Relaxed structures: Ge2Au2Te5

A uniaxial stress strained Ge2Au2Te5 along [1-100]. Positive strain is tensile. Indices refer to the conventional cell of the ordered crystal (P-3m1). The atoms and the rest of the lattice relaxed, so that the only stress is the imposed one.

Ge2Au2Te5 (P-3m1), -0.8% uniaxial strain along [1-100], relaxed in rev-vdW-DF2 (VASP):
{"group": "C2/m", "cell": {"a": 7.205, "b": 4.204, "c": 15.252, "beta": 90.09}, "sites": [["Au", "4i", 0.0011, 0, 0.3326], ["Ge", "4i", 0.1674, 0.5, 0.1134], ["Te", "2a", 0, 0, 0], ["Te", "4i", 0.1675, 0.5, 0.775], ["Te", "4i", 0.1687, 0.5, 0.4313]]}

Ge2Au2Te5 (P-3m1), -1.6% uniaxial strain along [1-100], relaxed in rev-vdW-DF2 (VASP):
{"group": "C2/m", "cell": {"a": 7.147, "b": 4.214, "c": 15.304, "beta": 90.36}, "sites": [["Au", "4i", 0.0011, 0, 0.3326], ["Ge", "4i", 0.1674, 0.5, 0.1134], ["Te", "2a", 0, 0, 0], ["Te", "4i", 0.1676, 0.5, 0.7752], ["Te", "4i", 0.1685, 0.5, 0.4313]]}

Ge2Au2Te5 (P-3m1), -2.4% uniaxial strain along [1-100], relaxed in rev-vdW-DF2 (VASP):
{"group": "C2/m", "cell": {"a": 7.088, "b": 4.224, "c": 15.357, "beta": 90.67}, "sites": [["Au", "4i", 0.0008, 0, 0.3326], ["Ge", "4i", 0.1673, 0.5, 0.1133], ["Te", "2a", 0, 0, 0], ["Te", "4i", 0.1676, 0.5, 0.7753], ["Te", "4i", 0.1678, 0.5, 0.4313]]}

Ge2Au2Te5 (P-3m1), -2.4% uniaxial strain along [1-100], other dimensions held, relaxed in rev-vdW-DF2 (VASP):
{"group": "C2/m", "cell": {"a": 7.088, "b": 4.193, "c": 15.204, "beta": 90.0}, "sites": [["Au", "4i", 0.0016, 0, 0.3321], ["Ge", "4i", 0.168, 0.5, 0.113], ["Te", "2a", 0, 0, 0], ["Te", "4i", 0.1684, 0.5, 0.7759], ["Te", "4i", 0.1696, 0.5, 0.4314]]}
